Relaxed structures: Hf5ZrTi2N4

In Hf5ZrTi2N4, one N atom in 12 (next to 3 Hf, 2 Ti and 1 Zr) was replaced by B or F. All runs used one cell of 36 atoms, in which the atoms and the lattice relaxed.

Hf5ZrTi2N4 (P1), relaxed in r2SCAN+D3(BJ):
36
Lattice="-5.1247 3.1922 -5.1164 5.3377 3.192 -5.329 0.1066 -6.3868 -5.2243" pbc="T T T"
N 0.332 -0.002 -12.994
Ti 1.291 -1.597 -12.028
Ti 1.291 1.589 -12.027
Hf -1.31 0 -11.503
N 2.774 -1.614 -10.533
N 2.774 1.61 -10.533
N -2.457 -1.582 -10.427
Hf 1.731 -3.196 -9.392
Hf 1.722 -0.003 -9.41
Hf 1.731 3.19 -9.391
Hf -3.509 -3.196 -9.304
Hf -3.5 -0.003 -9.285
Hf 4.357 -1.598 -8.983
Hf -0.874 -1.596 -8.877
Hf -0.874 1.595 -8.876
Hf -0.874 4.79 -8.876
N 0.236 -3.194 -7.784
N 0.225 -0.001 -7.771
N 0.236 3.192 -7.782
N -4.995 -0.001 -7.677
Ti 1.184 -4.796 -6.805
Ti 1.184 -1.596 -6.804
Ti 1.184 1.59 -6.804
Ti -4.047 1.597 -6.698
Zr 3.82 0 -6.391
Hf 3.815 3.193 -6.386
Zr -1.411 -3.193 -6.285
Hf -1.416 0 -6.28
Zr -1.411 3.193 -6.284
N 2.667 -1.613 -5.31
N 2.667 1.611 -5.31
N -2.564 1.58 -5.203
Hf 1.615 -0.002 -4.186
Hf -0.98 -1.595 -3.654
Hf -0.98 1.596 -3.653
N 0.119 0 -2.548

Hf5ZrTi2N4 (P1), relaxed in HSE06:
36
Lattice="-5.1377 3.1946 -5.1254 5.3578 3.1952 -5.3444 0.1094 -6.3922 -5.2363" pbc="T T T"
N 0.348 -0.001 -13.017
Ti 1.292 -1.598 -12.059
Ti 1.292 1.587 -12.059
Hf -1.316 0 -11.531
N 2.789 -1.613 -10.565
N 2.789 1.61 -10.564
N -2.459 -1.586 -10.455
Hf 1.746 -3.198 -9.414
Hf 1.738 -0.002 -9.434
Hf 1.746 3.193 -9.413
Hf -3.51 -3.198 -9.325
Hf -3.502 -0.003 -9.304
Hf 4.383 -1.597 -9.006
Hf -0.865 -1.596 -8.896
Hf -0.865 1.598 -8.896
Hf -0.865 4.795 -8.895
N 0.244 -3.196 -7.789
N 0.238 -0.001 -7.782
N 0.245 3.195 -7.789
N -5.003 -0.001 -7.679
Ti 1.182 -4.804 -6.825
Ti 1.182 -1.597 -6.824
Ti 1.182 1.588 -6.824
Ti -4.066 1.598 -6.714
Zr 3.829 0.001 -6.408
Hf 3.822 3.196 -6.405
Zr -1.419 -3.195 -6.299
Hf -1.426 0 -6.296
Zr -1.418 3.196 -6.298
N 2.679 -1.612 -5.329
N 2.679 1.611 -5.329
N -2.568 1.584 -5.219
Hf 1.628 -0.001 -4.199
Hf -0.975 -1.595 -3.66
Hf -0.975 1.599 -3.66
N 0.128 0 -2.547

B substituting for N (next to 3 Hf, 2 Ti and 1 Zr) in Hf5ZrTi2N4 (P1), 1 in 12, relaxed in r2SCAN:
36
Lattice="-5.1341 3.2269 -5.1551 5.3651 3.2275 -5.3866 0.115 -6.4541 -5.2707" pbc="T T T"
N 0.348 0.001 -13.117
Ti 1.322 -1.594 -12.161
Ti 1.319 1.601 -12.158
Hf -1.299 0.003 -11.598
N 2.8 -1.63 -10.631
N 2.792 1.653 -10.633
N -2.448 -1.6 -10.518
Hf 1.767 -3.229 -9.542
Hf 1.721 0.017 -9.535
Hf 1.732 3.234 -9.483
Hf -3.518 -3.235 -9.399
Hf -3.532 -0.007 -9.396
Hf 4.375 -1.626 -9.05
Hf -0.889 -1.545 -8.943
Hf -0.887 1.613 -8.938
Hf -0.866 4.849 -8.944
N 0.224 0.038 -7.859
N 0.243 3.229 -7.856
B 0.312 -3.227 -7.78
N -4.996 -0.004 -7.741
Ti 1.243 -4.987 -6.872
Ti 1.242 -1.467 -6.876
Ti 1.222 1.604 -6.895
Ti -4.026 1.62 -6.772
Zr 3.864 -0.002 -6.445
Hf 3.854 3.217 -6.426
Zr -1.443 -3.223 -6.292
Hf -1.4 0.008 -6.296
Zr -1.386 3.229 -6.319
N 2.683 -1.637 -5.363
N 2.694 1.616 -5.361
N -2.561 1.6 -5.248
Hf 1.615 -0.009 -4.269
Hf -1.006 -1.613 -3.653
Hf -1 1.549 -3.67
N 0.113 -0.039 -2.586

B substituting for N (next to 3 Hf, 2 Ti and 1 Zr) in Hf5ZrTi2N4 (P1), 1 in 12, relaxed in PBEsol:
36
Lattice="-5.1063 3.2046 -5.1158 5.3381 3.2049 -5.3478 0.1157 -6.409 -5.2315" pbc="T T T"
N 0.349 0.001 -13.016
Ti 1.314 -1.589 -12.062
Ti 1.31 1.598 -12.058
Hf -1.298 0.002 -11.52
N 2.788 -1.615 -10.555
N 2.78 1.638 -10.555
N -2.429 -1.593 -10.439
Hf 1.763 -3.208 -9.472
Hf 1.718 0.014 -9.455
Hf 1.729 3.213 -9.416
Hf -3.49 -3.211 -9.318
Hf -3.506 -0.006 -9.326
Hf 4.359 -1.613 -8.991
Hf -0.876 -1.536 -8.884
Hf -0.873 1.606 -8.876
Hf -0.853 4.813 -8.884
N 0.227 0.039 -7.796
N 0.243 3.207 -7.796
B 0.308 -3.205 -7.724
N -4.972 -0.004 -7.684
Ti 1.234 -4.948 -6.81
Ti 1.234 -1.461 -6.813
Ti 1.215 1.601 -6.836
Ti -4.009 1.6 -6.714
Zr 3.836 -0.003 -6.401
Hf 3.828 3.196 -6.388
Zr -1.445 -3.2 -6.252
Hf -1.4 0.007 -6.262
Zr -1.386 3.205 -6.276
N 2.677 -1.621 -5.323
N 2.683 1.6 -5.326
N -2.547 1.592 -5.211
Hf 1.613 -0.007 -4.224
Hf -0.988 1.539 -3.652
Hf -0.994 -1.606 -3.633
N 0.114 -0.04 -2.564

B substituting for N (next to 3 Hf, 2 Ti and 1 Zr) in Hf5ZrTi2N4 (P1), 1 in 12, relaxed in r2SCAN+D3(BJ):
36
Lattice="-5.1123 3.2158 -5.1361 5.3437 3.2164 -5.3681 0.1152 -6.4318 -5.2519" pbc="T T T"
N 0.348 0.001 -13.069
Ti 1.321 -1.59 -12.118
Ti 1.318 1.597 -12.115
Hf -1.291 0.002 -11.556
N 2.789 -1.624 -10.594
N 2.782 1.648 -10.596
N -2.436 -1.596 -10.479
Hf 1.757 -3.218 -9.508
Hf 1.712 0.016 -9.502
Hf 1.723 3.224 -9.452
Hf -3.505 -3.223 -9.364
Hf -3.52 -0.006 -9.365
Hf 4.355 -1.621 -9.017
Hf -0.887 -1.542 -8.91
Hf -0.885 1.607 -8.905
Hf -0.864 4.832 -8.912
B 0.312 -3.216 -7.751
N 0.225 0.038 -7.83
N 0.244 3.217 -7.827
N -4.973 -0.003 -7.713
Ti 1.242 -1.464 -6.854
Ti 1.223 1.6 -6.872
Ti 1.242 -4.967 -6.849
Ti -4.005 1.614 -6.75
Zr 3.851 -0.003 -6.421
Hf 3.842 3.207 -6.401
Zr -1.435 -3.212 -6.269
Hf -1.389 0.008 -6.272
Zr -1.377 3.217 -6.296
N 2.673 -1.631 -5.345
N 2.683 1.61 -5.343
N -2.55 1.596 -5.229
Hf 1.604 -0.009 -4.254
Hf -0.998 1.545 -3.655
Hf -1.005 -1.608 -3.639
N 0.113 -0.039 -2.576

B substituting for N (next to 3 Hf, 2 Ti and 1 Zr) in Hf5ZrTi2N4 (P1), 1 in 12, relaxed in HSE06:
36
Lattice="-5.1204 3.2198 -5.1464 5.3638 3.2208 -5.3902 0.1208 -6.4405 -5.2682" pbc="T T T"
N 0.369 0.001 -13.104
Ti 1.331 -1.581 -12.162
Ti 1.329 1.585 -12.162
Hf -1.287 0.004 -11.587
N 2.808 -1.625 -10.634
N 2.8 1.647 -10.638
N -2.431 -1.602 -10.515
Hf 1.772 -3.222 -9.541
Hf 1.73 0.019 -9.543
Hf 1.736 3.227 -9.477
Hf -3.505 -3.23 -9.4
Hf -3.522 -0.007 -9.391
Hf 4.38 -1.627 -9.045
Hf -0.88 -1.536 -8.934
Hf -0.875 1.603 -8.928
Hf -0.852 4.844 -8.933
B 0.323 -3.22 -7.766
N 0.241 0.036 -7.849
N 0.255 3.221 -7.837
N -4.973 -0.004 -7.718
Ti 1.25 -4.986 -6.874
Ti 1.25 -1.454 -6.88
Ti 1.226 1.589 -6.9
Ti -4.012 1.63 -6.772
Zr 3.866 -0.001 -6.447
Hf 3.856 3.21 -6.42
Zr -1.434 -3.217 -6.281
Hf -1.389 0.006 -6.281
Zr -1.379 3.222 -6.314
N 2.684 -1.628 -5.371
N 2.696 1.612 -5.367
N -2.55 1.597 -5.249
Hf 1.615 -0.009 -4.283
Hf -0.996 1.54 -3.663
Hf -0.999 -1.603 -3.643
N 0.124 -0.037 -2.579

F substituting for N (next to 3 Hf, 2 Ti and 1 Zr) in Hf5ZrTi2N4 (P1), 1 in 12, relaxed in r2SCAN+D3(BJ) (doubtful: the cells may differ in a second way, such as a distortion that only some of them made, so their differences needn't come from the stated change):
36
Lattice="-5.0248 3.186 -5.2758 5.211 3.1865 -5.4721 0.0927 -6.3739 -5.3748" pbc="T T T"
N 0.296 -0.003 -13.362
Ti 1.374 -1.605 -12.529
Ti 1.359 1.589 -12.514
Hf -1.212 0.013 -11.704
N 2.693 -1.606 -10.839
N 2.684 1.584 -10.847
N -2.42 -1.592 -10.729
Hf 1.566 -3.181 -9.85
Hf 1.532 -0.007 -9.79
Hf 1.545 3.169 -9.791
Hf -3.559 -3.204 -9.691
Hf -3.589 0.01 -9.715
Hf 4.108 -1.599 -9.086
Hf -1.045 -1.519 -9.044
Hf -1.003 1.585 -9.005
Hf -1.001 4.791 -8.996
F 0.22 -3.189 -8.009
N 0.196 0.018 -8.002
N 0.215 3.19 -8.019
N -4.905 -0.004 -7.919
Ti 1.334 -4.882 -7.076
Ti 1.325 -1.486 -7.072
Ti 1.281 1.586 -7.148
Ti -3.844 1.606 -7.034
Zr 3.835 0.017 -6.439
Hf 3.859 3.195 -6.426
Zr -1.303 -3.193 -6.309
Hf -1.282 -0.025 -6.328
Zr -1.256 3.172 -6.312
N 2.609 1.629 -5.457
N 2.605 -1.579 -5.442
N -2.519 1.56 -5.374
Hf 1.451 0.026 -4.428
Hf -1.137 1.512 -3.671
Hf -1.098 -1.586 -3.623
N 0.108 -0.017 -2.63

F substituting for N (next to 3 Hf, 2 Ti and 1 Zr) in Hf5ZrTi2N4 (P1), 1 in 12, relaxed in HSE06 (doubtful: the cells may differ in a second way, such as a distortion that only some of them made, so their differences needn't come from the stated change):
36
Lattice="-5.0419 3.1933 -5.2848 5.2357 3.1931 -5.4886 0.097 -6.3877 -5.3875" pbc="T T T"
N 0.314 -0.003 -13.388
Ti 1.379 -1.605 -12.564
Ti 1.362 1.584 -12.547
Hf -1.224 0.016 -11.733
N 2.712 -1.606 -10.871
N 2.701 1.586 -10.878
N -2.422 -1.599 -10.759
Hf 1.589 -3.186 -9.871
Hf 1.549 -0.005 -9.818
Hf 1.565 3.173 -9.807
Hf -3.558 -3.214 -9.719
Hf -3.595 0.011 -9.734
Hf 4.14 -1.605 -9.11
Hf -1.04 -1.515 -9.067
Hf -0.993 1.589 -9.028
Hf -0.99 4.804 -9.019
F 0.211 -3.199 -8.026
N 0.206 0.023 -8.021
N 0.227 3.2 -8.02
N -4.914 -0.005 -7.917
Ti 1.279 1.581 -7.167
Ti 1.342 -4.919 -7.09
Ti 1.329 -1.463 -7.086
Ti -3.865 1.621 -7.047
Zr 3.846 0.02 -6.458
Hf 3.872 3.204 -6.445
Zr -1.317 -3.201 -6.319
Hf -1.288 -0.027 -6.341
Zr -1.263 3.177 -6.322
N 2.619 -1.576 -5.463
N 2.625 1.633 -5.478
N -2.524 1.559 -5.39
Hf 1.465 0.027 -4.451
Hf -1.133 1.509 -3.679
Hf -1.089 -1.59 -3.631
N 0.119 -0.021 -2.633
